Relaxed structures from a DFT study of In on Ta's site in Ta3N5 (Cmcm)

They can include metastable forms and reference structures, such as a clean host or a free molecule. Learned potentials proposed many of the starting structures, and made any amorphous part.

A periodic cell (InN50Ta29, charge -1, net moment 1 μB), relaxed in DD-RSH-CAM:
80
Lattice="0 -10.2616 0 0 0 10.2984 -9.6807 -5.1308 0" pbc="T T T"
Ta -7.723 -11.632 0.613
Ta -3.858 -11.629 0.619
Ta -9.675 -6.497 0.607
Ta -5.813 -6.5 0.62
Ta -1.948 -6.502 0.616
N 0 -7.095 0.741
N -5.795 -12.235 0.76
N -7.751 -7.102 0.768
N -3.885 -7.104 0.76
N -1.931 -1.972 0.769
N -7.745 -9.786 1.216
N -3.889 -9.78 1.221
N -0.003 -9.78 1.229
N -1.942 -4.654 1.216
N -5.801 -4.648 1.219
Ta -0.012 -8.211 2.546
N -0.002 -2.493 2.55
N -7.73 -12.68 2.554
Ta -7.754 -8.273 2.566
Ta -3.894 -8.25 2.565
N -5.814 -7.574 2.558
N -1.954 -7.549 2.553
Ta -5.812 -3.118 2.569
Ta -1.949 -3.14 2.566
N -3.87 -2.44 2.561
N -9.677 -15.009 3.704
N -7.736 -9.801 3.933
N -3.87 -9.782 3.93
N -1.937 -4.669 3.932
N -5.804 -4.65 3.93
N -0.002 -7.125 4.334
N -5.792 -12.234 4.362
N -7.738 -7.135 4.361
N -3.891 -7.101 4.357
N -1.941 -2.004 4.364
Ta -7.733 -11.668 4.54
Ta -3.856 -11.637 4.535
Ta -9.677 -6.571 4.524
Ta -5.819 -6.503 4.54
Ta -1.948 -6.535 4.54
Ta -1.937 -3.78 5.75
Ta -7.734 -8.911 5.753
Ta -3.874 -8.886 5.755
Ta -5.801 -3.752 5.76
N -7.648 -13.346 5.941
In 0 -8.869 5.898
N -9.675 -8.362 5.906
N -5.806 -8.262 5.919
N -2.029 -8.212 5.944
N -3.863 -3.133 5.919
N -9.672 -5.756 6.293
N -7.707 -10.738 6.372
N -3.851 -10.741 6.364
N -5.824 -5.609 6.365
N -1.973 -5.606 6.371
Ta -7.696 -12.261 7.732
Ta -3.844 -12.264 7.721
N -7.744 -7.843 7.731
Ta -9.67 -7.139 7.701
Ta -5.812 -7.135 7.724
Ta -1.96 -7.129 7.737
N -1.924 -2.704 7.73
N -5.77 -12.943 7.755
N -3.903 -7.817 7.764
N -9.678 -12.854 7.853
N -7.708 -10.73 9.081
N -3.86 -10.735 9.08
N -9.675 -5.595 9.067
N -5.808 -5.604 9.08
N -1.965 -5.599 9.082
N -7.72 -13.413 9.547
N -9.678 -8.273 9.548
N -5.823 -8.272 9.548
N -1.954 -8.284 9.549
N -3.854 -3.142 9.546
Ta -7.751 -8.883 9.674
Ta -3.891 -8.884 9.676
Ta -0.003 -8.858 9.65
Ta -5.795 -3.755 9.679
Ta -1.937 -3.751 9.675

A periodic cell (InN50Ta29, charge +2, net moment 2 μB), relaxed in DD-RSH-CAM:
80
Lattice="0 -10.2616 0 0 0 10.2984 -9.6807 -5.1308 0" pbc="T T T"
Ta -7.701 -11.582 0.622
Ta -3.864 -11.621 0.624
Ta -5.782 -6.468 0.601
Ta -9.633 -6.487 0.668
Ta -1.986 -6.474 0.714
N -9.673 -12.181 0.822
N -5.799 -12.215 0.778
N -7.711 -7.095 0.784
N -3.89 -7.083 0.786
N -1.912 -1.946 0.776
N -7.712 -9.751 1.234
N -3.847 -9.76 1.198
N -5.799 -4.631 1.213
N -1.94 -4.605 1.24
N -9.606 -14.885 1.301
Ta -0.005 -8.172 2.48
N -1.973 -7.5 2.526
N -7.732 -12.722 2.593
Ta -3.931 -8.275 2.593
Ta -7.742 -8.241 2.589
N -5.798 -7.554 2.597
N -9.672 -7.535 2.582
Ta -5.807 -3.122 2.568
Ta -1.942 -3.086 2.576
N -3.865 -2.412 2.563
N -4.126 -9.837 3.88
N -5.762 -4.668 3.932
N -1.917 -4.649 3.899
N -7.736 -9.784 3.95
N -0.931 -9.763 4.029
N -5.806 -12.287 4.39
N -7.739 -7.067 4.386
N -0.001 -7.148 4.365
Ta -1.89 -6.448 4.391
N -1.977 -2.113 4.441
Ta -7.756 -11.669 4.542
Ta -3.916 -11.658 4.517
N -3.812 -7.201 4.452
Ta -5.797 -6.495 4.522
Ta -0.022 -1.542 4.669
N -1.718 -9.24 4.862
Ta -3.996 -8.917 5.72
Ta -7.752 -8.933 5.764
Ta -5.792 -3.77 5.777
Ta -1.985 -3.796 5.805
N -5.82 -8.374 5.92
N -0.016 -3.157 5.886
N -7.616 -13.32 5.981
N -3.866 -3.19 5.962
In -9.591 -13.949 6.076
N -3.813 -10.762 6.344
N -1.933 -5.756 6.278
N -7.777 -10.729 6.389
N -9.557 -5.721 6.35
N -5.811 -5.65 6.353
N -3.739 -7.844 7.572
Ta -3.824 -12.242 7.736
N -7.712 -7.802 7.725
Ta -9.635 -7.092 7.747
Ta -5.766 -7.137 7.725
N -1.897 -2.722 7.729
N -5.755 -12.903 7.78
Ta -7.652 -12.22 7.769
N -0.049 -7.655 7.858
Ta -1.923 -6.924 7.909
N -7.679 -10.697 9.109
N -3.821 -10.722 9.077
N -5.761 -5.591 9.067
N -1.965 -5.521 9.14
N -0.013 -0.428 9.114
N -7.736 -13.391 9.54
N -5.752 -8.25 9.499
N -9.638 -8.232 9.584
N -1.935 -8.227 9.623
N -3.848 -3.112 9.568
Ta -3.831 -8.89 9.691
Ta -7.708 -8.835 9.69
Ta 0.001 -8.85 9.701
Ta -5.788 -3.732 9.678
Ta -1.913 -3.642 9.742
